Relaxed structures: AlB2

In AlB2, one Al atom in 18 was replaced by Zn or Pb. All runs used one cell of 54 atoms, in which the atoms and the lattice relaxed.

Zn substituting for Al in AlB2 (P6/mmm), 1 in 18, relaxed in PBEsol (VASP):
{"group": "R-3m", "cell": {"a": 9.005, "c": 19.549}, "sites": [["Al", "3b", 0, 0, 0.5], ["Al", "6c", 0, 0, 0.1667], ["Al", "6c", 0, 0, 0.3336], ["Al", "18f", 0, 0.3315, 0], ["Al", "18g", 0, 0.3334, 0.5], ["B", "18h", 0.1102, 0.5551, 0.7511], ["B", "18h", 0.1103, 0.5551, 0.5822], ["B", "18h", 0.111, 0.222, 0.7499], ["B", "18h", 0.1111, 0.2221, 0.2502], ["B", "18h", 0.1111, 0.2222, 0.5832], ["B", "18h", 0.1111, 0.5555, 0.0835], ["Zn", "3a", 0, 0, 0]]}

Pb substituting for Al in AlB2 (P6/mmm), 1 in 18, relaxed in PBEsol (VASP):
{"group": "R-3m", "cell": {"a": 9.04, "c": 20.137}, "sites": [["Al", "3b", 0, 0, 0.5], ["Al", "6c", 0, 0, 0.1718], ["Al", "6c", 0, 0, 0.3357], ["Al", "18f", 0, 0.3385, 0], ["Al", "18g", 0, 0.3314, 0.5], ["B", "18h", 0.1076, 0.5538, 0.5748], ["B", "18h", 0.108, 0.554, 0.7589], ["B", "18h", 0.1109, 0.2218, 0.2513], ["B", "18h", 0.111, 0.222, 0.4177], ["B", "18h", 0.111, 0.222, 0.5824], ["B", "18h", 0.1111, 0.2221, 0.7482], ["Pb", "3a", 0, 0, 0]]}
